Relaxed structures: HfNbAlC

In HfNbAlC, one Hf atom in 8 was replaced by Sc, Ti or Zr. All runs used one cell of 32 atoms, in which the atoms and the lattice relaxed.

HfNbAlC (P-3m1), relaxed in PBEsol (GPAW):
{"group": "P-3m1", "cell": {"a": 3.172, "c": 14.064}, "sites": [["Al", "2d", "1/3", "2/3", 0.2576], ["C", "1a", 0, 0, 0], ["C", "1b", 0, 0, 0.5], ["Hf", "2d", "1/3", "2/3", 0.9096], ["Nb", "2d", "1/3", "2/3", 0.5847]]}

Sc substituting for Hf in HfNbAlC (P-3m1), 1 in 8, relaxed in PBEsol (GPAW):
{"group": "P3m1", "cell": {"a": 6.344, "c": 14.088}, "sites": [["Al", "1a", 0, 0, 0.2573], ["Al", "1b", "1/3", "2/3", 0.7427], ["Al", "3d", 0.3354, 0.1677, 0.7419], ["Al", "3d", 0.5006, 0.0012, 0.2574], ["C", "1c", "2/3", "1/3", 0.0002], ["C", "1c", "2/3", "1/3", 0.4997], ["C", "3d", 0.1666, 0.3332, 0.4998], ["C", "3d", 0.1676, 0.3353, 0.0006], ["Hf", "1b", "1/3", "2/3", 0.0917], ["Hf", "3d", 0.0006, 0.5003, 0.9107], ["Hf", "3d", 0.3318, 0.1659, 0.09], ["Nb", "1a", 0, 0, 0.584], ["Nb", "1b", "1/3", "2/3", 0.4152], ["Nb", "3d", 0.0001, 0.5, 0.584], ["Nb", "3d", 0.3333, 0.1666, 0.4155], ["Sc", "1a", 0, 0, 0.9093]]}

Ti substituting for Hf in HfNbAlC (P-3m1), 1 in 8, relaxed in PBEsol (GPAW):
{"group": "P3m1", "cell": {"a": 6.317, "c": 14.031}, "sites": [["Al", "1a", 0, 0, 0.2572], ["Al", "1b", "1/3", "2/3", 0.7423], ["Al", "3d", 0.0012, 0.5006, 0.2569], ["Al", "3d", 0.3198, 0.1599, 0.7449], ["C", "1c", "2/3", "1/3", 0.5009], ["C", "1c", "2/3", "1/3", 0.9986], ["C", "3d", 0.1643, 0.3286, 0.9973], ["C", "3d", 0.1671, 0.3341, 0.5005], ["Hf", "1b", "1/3", "2/3", 0.0882], ["Hf", "3d", 0.3329, 0.1664, 0.0893], ["Hf", "3d", 0.5, 0.0001, 0.9081], ["Nb", "1a", 0, 0, 0.5844], ["Nb", "1b", "1/3", "2/3", 0.4156], ["Nb", "3d", 0.3339, 0.167, 0.4153], ["Nb", "3d", 0.5001, 0.0003, 0.5863], ["Ti", "1a", 0, 0, 0.9168]]}

Zr substituting for Hf in HfNbAlC (P-3m1), 1 in 8, relaxed in PBEsol (GPAW):
{"group": "P3m1", "cell": {"a": 6.349, "c": 14.071}, "sites": [["Al", "1a", 0, 0, 0.2576], ["Al", "1b", "1/3", "2/3", 0.7425], ["Al", "3d", 0.3368, 0.1684, 0.742], ["Al", "3d", 0.5003, 0.0007, 0.2577], ["C", "1c", "2/3", "1/3", 0.0002], ["C", "1c", "2/3", "1/3", 0.4998], ["C", "3d", 0.1665, 0.3331, 0.4999], ["C", "3d", 0.1671, 0.3343, 0.0006], ["Hf", "1b", "1/3", "2/3", 0.0911], ["Hf", "3d", 0.0002, 0.5001, 0.91], ["Hf", "3d", 0.3331, 0.1666, 0.0904], ["Nb", "1a", 0, 0, 0.5847], ["Nb", "1b", "1/3", "2/3", 0.4152], ["Nb", "3d", 0.0001, 0.5, 0.5841], ["Nb", "3d", 0.3332, 0.1666, 0.4154], ["Zr", "1a", 0, 0, 0.9086]]}

Zr substituting for Hf in HfNbAlC (P-3m1), 1 in 8, relaxed in r2SCAN (VASP):
{"group": "P3m1", "cell": {"a": 6.373, "c": 14.136}, "sites": [["Al", "1a", 0, 0, 0.2568], ["Al", "1b", "1/3", "2/3", 0.7432], ["Al", "3d", 0.3386, 0.1693, 0.7425], ["Al", "3d", 0.5004, 0.0009, 0.257], ["C", "1c", "2/3", "1/3", 0.0003], ["C", "1c", "2/3", "1/3", 0.4996], ["C", "3d", 0.1665, 0.333, 0.4998], ["C", "3d", 0.1676, 0.3352, 0.001], ["Hf", "1b", "1/3", "2/3", 0.0911], ["Hf", "3d", 0.0002, 0.5001, 0.9106], ["Hf", "3d", 0.333, 0.1665, 0.0901], ["Nb", "1a", 0, 0, 0.5863], ["Nb", "1b", "1/3", "2/3", 0.4137], ["Nb", "3d", 0.0002, 0.5001, 0.5853], ["Nb", "3d", 0.333, 0.1665, 0.414], ["Zr", "1a", 0, 0, 0.9079]]}
